Relaxed structures: Ta2NbRu9

The amount of Pt in Ta2NbRu9 was varied, by putting it in place of one Ru atom (site 2 of 4) in cells of 24 and 12 atoms. In each cell the atoms and the lattice relaxed.

Ta2NbRu9 (Cmmm), relaxed in PBEsol (Quantum ESPRESSO):
{"group": "Cmmm", "cell": {"a": 5.445, "b": 16.335, "c": 3.855}, "sites": [["Nb", "2d", 0, 0, 0.5], ["Ru", "2c", 0, 0.5, 0.5], ["Ru", "4e", 0.25, 0.25, 0], ["Ru", "4j", 0, 0.1665, 0.5], ["Ru", "8p", 0.2497, 0.4167, 0], ["Ta", "4j", 0, 0.3332, 0.5]]}

Pt substituting for Ru (site 2 of 4) in Ta2NbRu9 (Cmmm), 5.56% Pt, relaxed in r2SCAN (VASP):
{"group": "C2/m", "cell": {"a": 10.973, "b": 7.762, "c": 8.676, "beta": 108.41}, "sites": [["Nb", "4g", 0, 0.2508, 0], ["Pt", "2c", 0, 0, 0.5], ["Ru", "2d", 0, 0.5, 0.5], ["Ru", "4e", 0.25, 0.25, 0], ["Ru", "4i", 0.0832, 0.5, 0.8329], ["Ru", "4i", 0.0839, 0, 0.8346], ["Ru", "4i", 0.1658, 0, 0.1635], ["Ru", "4i", "1/6", 0.5, 0.1669], ["Ru", "4i", 0.2491, 0.5, 0.4995], ["Ru", "8j", 0.0838, 0.2506, 0.3327], ["Ta", "8j", 0.1688, 0.2542, 0.6686]]}

Pt substituting for Ru (site 2 of 4) in Ta2NbRu9 (Cmmm), 5.56% Pt, relaxed in PBEsol (Quantum ESPRESSO):
{"group": "C2/m", "cell": {"a": 10.905, "b": 7.71, "c": 8.621, "beta": 108.38}, "sites": [["Nb", "4g", 0, 0.2507, 0], ["Pt", "2c", 0, 0, 0.5], ["Ru", "2d", 0, 0.5, 0.5], ["Ru", "4e", 0.25, 0.25, 0], ["Ru", "4i", 0.0832, 0.5, 0.8332], ["Ru", "4i", 0.0839, 0, 0.8347], ["Ru", "4i", 0.1657, 0, 0.1638], ["Ru", "4i", 0.1666, 0.5, 0.1668], ["Ru", "4i", 0.2491, 0.5, 0.4996], ["Ru", "8j", 0.0839, 0.2507, 0.3326], ["Ta", "8j", 0.1686, 0.2538, 0.6685]]}

Pt substituting for Ru (site 2 of 4) in Ta2NbRu9 (Cmmm), 11.1% Pt, relaxed in r2SCAN (VASP):
12
Lattice="0 0 -3.889 -5.4849 -0.0121 0 -2.7244 8.2322 0" pbc="T T T"
Ru -2.742 -0.006 -1.945
Nb 0 0 -1.945
Ru -5.468 2.721 -1.945
Ta -2.777 2.705 -1.945
Ta -5.433 5.515 -1.945
Ru -2.741 5.499 -1.945
Ru -4.112 1.338 0
Ru -1.362 1.359 0
Ru -4.105 4.11 0
Pt -1.362 4.116 0
Ru -6.847 6.861 0
Ru -4.097 6.882 0

Pt substituting for Ru (site 2 of 4) in Ta2NbRu9 (Cmmm), 11.1% Pt, relaxed in PBEsol (Quantum ESPRESSO):
12
Lattice="0 0 -3.8636 -5.451 -0.0139 0 -2.7047 8.1777 0" pbc="T T T"
Ru -2.725 -0.007 -1.932
Nb 0 0 -1.932
Ru -5.433 2.7 -1.932
Ta -2.755 2.689 -1.932
Ta -5.401 5.475 -1.932
Ru -2.723 5.464 -1.932
Ru -4.089 1.33 0
Ru -1.354 1.348 0
Ru -4.078 4.082 0
Pt -1.352 4.089 0
Ru -6.802 6.816 0
Ru -4.067 6.834 0
